Hf3ZnGa3 (C2/m)

The starting structure is a calculated one from the Alexandria database (agm005940695).

Structure relaxed by r2SCAN in our DFT code. Also run on that structure: the hybrid HSE06 (our DFT code). Relaxed separately: PBEsol (our DFT code) and the machine-learned potential PET-OMat-S.

Computing times, on virtual CPUs of a shared AMD EPYC server
Method | k-points | One run
r2SCAN (our DFT code) | 9×9×3 | 2.2 min on 2 CPUs
r2SCAN (GPAW) | 9×9×3 | not given
PBEsol (our DFT code) | 9×9×3 | 1.8 min on 2 CPUs
r2SCAN+SOC (our DFT code) | 9×9×3 | 2.1 min on 8 CPUs
HSE06 (our DFT code) | 9×9×3 | 88 s on 16 CPUs
HISS (our DFT code) | 9×9×3 | 90 s on 16 CPUs
PET-OMat-S | n/a | under 1 s on 1 CPU
One run is the wall time to compute the 14-atom cell from scratch, at fixed geometry with those k-points, plus any analysis of its bands, orbitals and charges, which differs between methods.

HSE06 tends to make a metal's bands too wide and its moments too large, so a GGA is often nearer to measurement. The density of states is a broadened average over interpolated bands, and can be 20% or more from the value at the Fermi level itself.

Formation energy (eV/atom): r2SCAN gives −0.525, PBEsol gives −0.499, PET-OMat-S gives −0.442
Volume per atom (Å³): r2SCAN gives 17.68, PBEsol gives 17.37, PET-OMat-S gives 18.06
Bulk modulus (GPa): PET-OMat-S gives 117
Density of states within 0.4 eV of E_F (states/eV per atom): r2SCAN gives 0.45, HSE06 gives 0.37, PBEsol gives 0.49
Highest phonon at Γ (cm⁻¹): PBEsol gives 263, PET-OMat-S gives 247

It has no band gap in r2SCAN, and the states at the Fermi level are mainly Hf d. It has none in HSE06 or HISS either.

At 0 K, PBEsol finds no imaginary vibration at the zone centre.

The crystal is monoclinic, C2/m (No. 12), with a = 10.082 Å, b = 3.960 Å, c = 13.114 Å, β = 109.0°. Its sites are Zn 4i (0.2671, 0, 0.6146); Ga 4i (0.3689, 0, 0.4559), 4i (0.6155, 0, 0.0734), 4i (0.5176, 0, 0.2259); Hf 4i (0.0152, 0, 0.3721), 4i (0.8926, 0, 0.0782), 4i (0.2399, 0, 0.2238).